Crystal record: CrGe2F6 (P-1)

The starting structure is a calculated one from the Alexandria database (agm002270718).

VASP relaxed the cell in rev-vdW-DF2, with PBE PAW potentials (F, Cr_pv, Ge_d), a 520 eV cutoff, Gaussian smearing of 0.02 eV. That geometry also served for G0W0@HSE06 (VASP) and local-orbital LDA+U (SIESTA; U = 3 eV on Cr 3d, U = 5 eV on Ni 3d).

Computing times, on virtual CPUs of a shared Intel Xeon server
Method | k-points | One run
rev-vdW-DF2 (VASP) | 4×5×5 | not given
LDA+U (SIESTA) | 4×5×5 | 50 s on 4 CPUs
r2SCAN+rVV10 (VASP) | 4×5×5 | not given
MS1 (VASP) | 4×5×5 | not given
revPBE0 (VASP) | 2×3×3 | not given
HSE06 (VASP) | 2×3×3 | not given
G0W0@HSE06 (VASP) | 2×2×2 | not given
evGW0@r2SCAN (VASP) | 2×2×2 | not given
PBEsol+DMFT (w2dynamics) | 8×8×6 | not given
One run is the wall time to compute the 9-atom cell from scratch, at fixed geometry with those k-points, plus any analysis of its bands, orbitals and charges, which differs between methods. DMFT's k-points and times are for primitive cells, which can have fewer atoms, and one run covers its bands and all the iterations of its loop.

The G0W0@HSE06 gap is rough, as its basis and k-mesh aren't fully converged. The spins were started parallel, and another order may lie lower.

The crystal is triclinic, P-1 (No. 2), with a = 4.938 Å, b = 4.980 Å, c = 6.269 Å, α = 87.3°, β = 86.7°, γ = 70.5°. Its sites are F 2i (0.733, 0.200, 0.237), 2i (0.239, 0.241, 0.049), 2i (0.276, 0.683, 0.269); Cr 1a (0, 0, 0); Ge 2i (0.333, 0.300, 0.335). Cr has 6 F at 1.99 to 2.40 Å; Ge has 3 F at 1.86 to 1.94 Å.

Property | Method and value
Band gap (eV) | rev-vdW-DF2 gives 0.70, G0W0@HSE06 gives 4.95, LDA+U gives 1.99
Formation energy (eV/atom) | rev-vdW-DF2 gives −2.182
Spin moment per atom (μB) | rev-vdW-DF2 gives 0.44, LDA+U gives 0.44
Volume per atom (Å³) | rev-vdW-DF2 gives 16.12
Harmonic-mean electron mass (m_e) | LDA+U gives 1.210

In rev-vdW-DF2 the valence edge is mainly Cr d; the conduction edge is mainly Cr d. The self-consistent evGW0@r2SCAN in the program VASP gives a band gap of 4.41 eV. The Bethe-Salpeter method evGW0+BSE in the program VASP has no result, as its attraction between an electron and a hole came out nearly as large as the gap, or larger. Dynamical mean-field theory (PBEsol+DMFT in w2dynamics; U = 5.7 eV and J = 0.7 eV on Cr d; a static U of 12 eV on F p) describes the paramagnet at 600 K. Such results depend on U and J, and a gap is typically 0.6 eV off. The paramagnet is an insulator, whose states are 91% Cr d just below the gap and 2% just above. It has a gap of about 3.1 eV and unscreened d moments of up to 3.9 μB.